Relaxed structures: Al3P2As

In Al3P2As, one As atom in 4 was replaced by Ge, Sb or Te. All runs used one cell of 24 atoms, in which the atoms and the lattice relaxed.

Ge substituting for As in Al3P2As (P3m1), 1 in 4, spin-polarized, relaxed in PBE:
{"group": "P3m1", "cell": {"a": 7.864, "c": 9.766}, "sites": [["Al", "1a", 0, 0, 0.9897], ["Al", "1b", "1/3", "2/3", 0.6711], ["Al", "1c", "2/3", "1/3", 0.3401], ["Al", "3d", 0.166, 0.3321, 0.3456], ["Al", "3d", 0.335, 0.1675, 0.6667], ["Al", "3d", 0.5004, 0.0009, 0.9926], ["As", "3d", 0.0005, 0.5002, 0.2479], ["Ge", "1a", 0, 0, 0.2416], ["P", "1b", "1/3", "2/3", 0.9155], ["P", "1c", "2/3", "1/3", 0.5837], ["P", "3d", 0.1675, 0.3349, 0.5892], ["P", "3d", 0.3349, 0.1674, 0.9108]]}

Sb substituting for As in Al3P2As (P3m1), 1 in 4, relaxed in PBE:
{"group": "P3m1", "cell": {"a": 7.949, "c": 9.733}, "sites": [["Al", "1a", 0, 0, 0.9781], ["Al", "1b", "1/3", "2/3", 0.6727], ["Al", "1c", "2/3", "1/3", 0.3393], ["Al", "3d", 0.0001, 0.5001, 0.9934], ["Al", "3d", 0.174, 0.3479, 0.3456], ["Al", "3d", 0.3356, 0.1678, 0.6647], ["As", "3d", 0.5004, 0.0007, 0.2491], ["P", "1b", "1/3", "2/3", 0.9176], ["P", "1c", "2/3", "1/3", 0.5837], ["P", "3d", 0.1681, 0.3363, 0.5907], ["P", "3d", 0.3367, 0.1684, 0.9102], ["Sb", "1a", 0, 0, 0.2476]]}

Te substituting for As in Al3P2As (P3m1), 1 in 4, spin-polarized, relaxed in PBE:
{"group": "P3m1", "cell": {"a": 7.932, "c": 9.706}, "sites": [["Al", "1a", 0, 0, 0.9669], ["Al", "1b", "1/3", "2/3", 0.6672], ["Al", "1c", "2/3", "1/3", 0.344], ["Al", "3d", 0.0007, 0.5003, 0.991], ["Al", "3d", 0.182, 0.3639, 0.3497], ["Al", "3d", 0.3332, 0.1666, 0.666], ["As", "3d", 0.5025, 0.0049, 0.2467], ["P", "1b", "1/3", "2/3", 0.9144], ["P", "1c", "2/3", "1/3", 0.588], ["P", "3d", 0.1669, 0.3337, 0.5915], ["P", "3d", 0.3374, 0.1687, 0.9119], ["Te", "1a", 0, 0, 0.2491]]}
